LiAlSiGeO6 (P2)

LiAlSiGeO6 was modelled from LiAlSi2O6 (C222) by replacing 50% of the Si by Ge in an ordered pattern.

PBEsol: plane-wave DFT (VASP), gave the structure
G0W0@PBEsol: many-body GW (VASP), at the PBEsol geometry
SevenNet-0: machine-learned potential, relaxed for itself

Computing times, on virtual CPUs of a shared AMD EPYC server
Method | k-points | One run
PBEsol (VASP) | 6×6×5 | not given
r2SCAN+D3(BJ) (GPAW) | 6×6×5 | 2.4 min on 6 CPUs
HSE06 (VASP) | 3×3×3 | not given
DD-RSH-CAM (VASP) | 3×3×3 | not given
G0W0@PBEsol (VASP) | 3×3×3 | not given
evGW@r2SCAN (VASP) | 3×3×2 | not given
G0W0+BSE (VASP) | 6×6×5 | not given
SevenNet-0 | n/a | under 1 s on 1 CPU
One run is the wall time to compute the 10-atom cell from scratch, at fixed geometry with those k-points, plus any analysis of its bands, orbitals and charges, which differs between methods. One run of DD-RSH-CAM (VASP) leaves out the run for its permittivity. The time of a method with +BSE in its name includes its semilocal bands and screening, but not the run whose gap it borrows.

A machine-learned potential finds that this structure, once disturbed, distorts and gains at least 8 meV per atom. The G0W0@PBEsol gap is rough, as its basis and k-mesh aren't fully converged.

The crystal is monoclinic (P2). Its primitive cell in fractional coordinates:
a, b, c = 5.33, 5.374, 5.617 Å; α, β, γ = 90°, 90°, 119.73°
Li 0 0 0.5149
O 0.2125 0.7724 0.9889
O 0.1794 0.3929 0.6606
O 0.6275 0.8217 0.345
O 0.7875 0.2276 0.9889
O 0.8206 0.6071 0.6606
O 0.3725 0.1783 0.345
Al 0.5 0.5 0.5028
Ge 0.5 0 0.1685
Si 0 0.5 0.8249

At 0 K, PBEsol finds it unstable, with imaginary vibration at the zone centre (down to 89i cm⁻¹).

Property | Method and value
Band gap (eV) | PBEsol gives 4.29, G0W0@PBEsol gives 7.38
Formation energy (eV/atom) | PBEsol gives −2.508, SevenNet-0 gives −2.482
Volume per atom (Å³) | PBEsol gives 13.97, SevenNet-0 gives 14.24
Harmonic-mean electron mass (m_e) | PBEsol gives 0.517

In PBEsol the gap is indirect; the valence edge is mainly O p; the conduction edge is mainly O s and Ge s. evGW@r2SCAN tends to overestimate gaps. The self-consistent evGW@r2SCAN in the program VASP gives a band gap of 8.60 eV. HLE16 in the program VASP disagrees on the harmonic-mean electron mass, giving 0.668 m_e. Excitons were added by the Bethe-Salpeter equation (G0W0+BSE, in VASP), on PBEsol bands moved rigidly to the gap of G0W0@PBEsol. In tests, such excitons' binding energies lay up to 35% above those of published calculations. The ions are held still. In a polar crystal their screening weakens the real binding, at times severalfold if it is well under 1 eV. The equation's k-mesh and limited bands can put its refractive index 5% off, or 10% near the absorption edge. Too narrow a borrowed gap puts the excitons too low by as much, and an index too high. In G0W0+BSE, the lowest direct exciton's binding energy is 1.30 eV, the lowest bright exciton's energy is 6.25 eV and the mean refractive index at 589 nm is 1.57. The binding energy counts from the smallest direct gap, and that exciton is bright.